Relaxed structures: MgZnSiO4

In MgZnSiO4, one Si atom in 4 (site 1 of 2) was replaced by B or Ga. All runs used one cell of 28 atoms, in which the atoms and the lattice relaxed.

MgZnSiO4 (Cm), relaxed in PBEsol (VASP):
{"group": "Cm", "cell": {"a": 10.173, "b": 6.009, "c": 7.034, "beta": 133.32}, "sites": [["Mg", "2a", 0.2656, 0, 0.1221], ["Mg", "2a", 0.4989, 0.5, 0.4668], ["O", "2a", 0.0173, 0, 0.7799], ["O", "2a", 0.0368, 0.5, 0.8268], ["O", "2a", 0.3915, 0.5, 0.104], ["O", "2a", 0.4422, 0, 0.0929], ["O", "4b", 0.1574, 0.279, 0.6363], ["O", "4b", 0.2531, 0.2787, 0.2875], ["Si", "2a", 0.1183, 0.5, 0.143], ["Si", "2a", 0.2034, 0.5, 0.8115], ["Zn", "4b", 0.3526, 0.2594, 0.6527]]}

B substituting for Si (site 1 of 2) in MgZnSiO4 (Cm), 1 in 4, spin-polarized, relaxed in r2SCAN (VASP):
28
Lattice="0 -5.9851 0 -5.7762 0 -4.1508 4.1166 0 -5.9326" pbc="T T T"
Si -1.982 -2.993 -9.293
O -2.518 -4.307 -8.467
O -2.518 -1.678 -8.467
O 0.482 -4.314 -7.148
O 0.482 -1.671 -7.148
O 2.607 0 -6.779
Zn -1.39 -4.48 -6.733
Zn -1.39 -1.505 -6.733
O 2.775 -2.993 -6.588
Si 1.018 -2.993 -6.353
O -2.275 -2.993 -5.944
O -2.278 0 -5.941
Si -3.881 0 -5.55
Mg 2.182 0 -4.877
O 0.806 -2.993 -4.783
O 0.162 0 -4.572
Mg -2.656 -2.993 -4.069
O -4.129 0 -3.964
B -1.046 0 -3.957
O -4.599 -2.993 -3.823
O -1.62 -4.78 -3.452
O -1.62 -1.205 -3.452
Mg 1.901 -2.993 -3.09
Mg -3.052 0 -2.274
O 1.247 -4.661 -2.132
O 1.247 -1.324 -2.132
Zn -0.594 -4.568 -1.723
Zn -0.594 -1.418 -1.723

B substituting for Si (site 1 of 2) in MgZnSiO4 (Cm), 1 in 4, spin-polarized, relaxed in PBEsol (VASP):
28
Lattice="0 -5.9839 0 -5.7725 0 -4.1545 4.1208 0 -5.9473" pbc="T T T"
Si -1.973 -2.992 -9.311
O -2.515 -4.313 -8.478
O -2.515 -1.671 -8.478
O 0.481 -4.321 -7.164
O 0.481 -1.663 -7.164
Zn -1.389 -4.481 -6.755
Zn -1.389 -1.503 -6.755
O 2.613 0 -6.798
O 2.786 -2.992 -6.616
Si 1.02 -2.992 -6.368
O -2.265 -2.992 -5.956
O -2.249 0 -5.907
Si -3.875 0 -5.539
Mg 2.158 0 -4.896
O 0.811 -2.992 -4.789
O 0.169 0 -4.577
Mg -2.634 -2.992 -4.069
O -4.146 0 -3.952
B -1.048 0 -3.988
O -4.583 -2.992 -3.82
O -1.626 -4.775 -3.458
O -1.626 -1.209 -3.458
Mg 1.904 -2.992 -3.1
Mg -3.048 0 -2.281
O 1.257 -4.654 -2.132
O 1.257 -1.33 -2.132
Zn -0.59 -4.576 -1.742
Zn -0.59 -1.408 -1.742

Ga substituting for Si (site 1 of 2) in MgZnSiO4 (Cm), 1 in 4, spin-polarized, relaxed in r2SCAN (VASP):
28
Lattice="0 -6.0015 0 -5.7383 0 -4.1226 4.2977 0 -6.1858" pbc="T T T"
Si -1.817 -3.001 -9.486
O -2.31 -4.311 -8.614
O -2.31 -1.69 -8.614
O 0.591 -4.343 -7.288
O 0.591 -1.659 -7.288
O 2.921 0 -7.079
Zn -1.283 -4.434 -6.887
Zn -1.283 -1.568 -6.887
O 2.879 -3.001 -6.751
Si 1.15 -3.001 -6.532
O -2.206 -3.001 -6.028
O -2.112 0 -5.951
Si -3.818 0 -5.594
Mg 2.599 0 -5.194
O 0.922 -3.001 -4.953
O 0.633 0 -4.843
Ga -1.116 0 -4.269
Mg -2.718 -3.001 -4.109
O -3.946 0 -4.019
O -4.668 -3.001 -3.886
O -1.68 -4.54 -3.321
O -1.68 -1.461 -3.321
Mg 1.934 -3.001 -3.227
O 1.32 -4.676 -2.233
O 1.32 -1.325 -2.233
Mg -3.02 0 -2.222
Zn -0.53 -4.503 -1.745
Zn -0.53 -1.498 -1.745

Ga substituting for Si (site 1 of 2) in MgZnSiO4 (Cm), 1 in 4, spin-polarized, relaxed in PBEsol (VASP):
28
Lattice="0 -5.9822 0 -5.7049 0 -4.103 4.3376 0 -6.2466" pbc="T T T"
Si -1.744 -2.991 -9.492
O -2.254 -4.302 -8.618
O -2.254 -1.68 -8.618
O 0.642 -4.336 -7.37
O 0.642 -1.647 -7.37
O 2.972 0 -7.118
Zn -1.21 -4.429 -6.881
Zn -1.21 -1.553 -6.881
O 2.935 -2.991 -6.806
Si 1.197 -2.991 -6.607
O -2.148 -2.991 -6.039
O -2.076 0 -5.954
Si -3.772 0 -5.615
Mg 2.563 0 -5.233
O 0.949 -2.991 -5.017
O 0.65 0 -4.919
Ga -1.006 0 -4.269
Mg -2.672 -2.991 -4.118
O -3.952 0 -4.023
O -4.623 -2.991 -3.846
O -1.674 -4.546 -3.317
Mg 1.969 -2.991 -3.282
O -1.674 -1.436 -3.317
O 1.323 -4.638 -2.244
O 1.323 -1.344 -2.244
Mg -2.988 0 -2.227
Zn -0.525 -4.494 -1.734
Zn -0.525 -1.488 -1.734
